Relaxed structures: YB2

Biaxial strain was applied to YB2 in the (0001) plane. Positive strain is tensile. The atoms and the rest of the lattice relaxed, so that the only stress is the imposed one.

YB2 (P6/mmm), +0.8% biaxial strain in the (0001) plane, relaxed in PBE (GPAW):
{"group": "P6/mmm", "cell": {"a": 3.319, "c": 3.838}, "sites": [["B", "2d", "1/3", "2/3", 0.5], ["Y", "1a", 0, 0, 0]]}

YB2 (P6/mmm), +0.8% biaxial strain in the (0001) plane, relaxed in PBEsol (VASP):
{"group": "P6/mmm", "cell": {"a": 3.3, "c": 3.807}, "sites": [["B", "2d", "1/3", "2/3", 0.5], ["Y", "1a", 0, 0, 0]]}

YB2 (P6/mmm), +1.6% biaxial strain in the (0001) plane, relaxed in PBE (GPAW):
{"group": "P6/mmm", "cell": {"a": 3.345, "c": 3.826}, "sites": [["B", "2d", "1/3", "2/3", 0.5], ["Y", "1a", 0, 0, 0]]}

YB2 (P6/mmm), +1.6% biaxial strain in the (0001) plane, relaxed in PBEsol (VASP):
{"group": "P6/mmm", "cell": {"a": 3.326, "c": 3.794}, "sites": [["B", "2d", "1/3", "2/3", 0.5], ["Y", "1a", 0, 0, 0]]}

YB2 (P6/mmm), +2.4% biaxial strain in the (0001) plane, relaxed in PBE (GPAW):
{"group": "P6/mmm", "cell": {"a": 3.371, "c": 3.813}, "sites": [["B", "2d", "1/3", "2/3", 0.5], ["Y", "1a", 0, 0, 0]]}

YB2 (P6/mmm), +2.4% biaxial strain in the (0001) plane, relaxed in PBEsol (VASP):
{"group": "P6/mmm", "cell": {"a": 3.352, "c": 3.782}, "sites": [["B", "2d", "1/3", "2/3", 0.5], ["Y", "1a", 0, 0, 0]]}

YB2 (P6/mmm), +2.4% biaxial strain in the (0001) plane, relaxed in r2SCAN (VASP):
{"group": "P6/mmm", "cell": {"a": 3.379, "c": 3.827}, "sites": [["B", "2d", "1/3", "2/3", 0.5], ["Y", "1a", 0, 0, 0]]}

YB2 (P6/mmm), +2.4% biaxial strain in the (0001) plane, other dimensions held, relaxed in PBE (GPAW):
{"group": "P6/mmm", "cell": {"a": 3.371, "c": 3.851}, "sites": [["B", "2d", "1/3", "2/3", 0.5], ["Y", "1a", 0, 0, 0]]}

YB2 (P6/mmm), +2.4% biaxial strain in the (0001) plane, other dimensions held, relaxed in PBEsol (VASP):
{"group": "P6/mmm", "cell": {"a": 3.352, "c": 3.821}, "sites": [["B", "2d", "1/3", "2/3", 0.5], ["Y", "1a", 0, 0, 0]]}
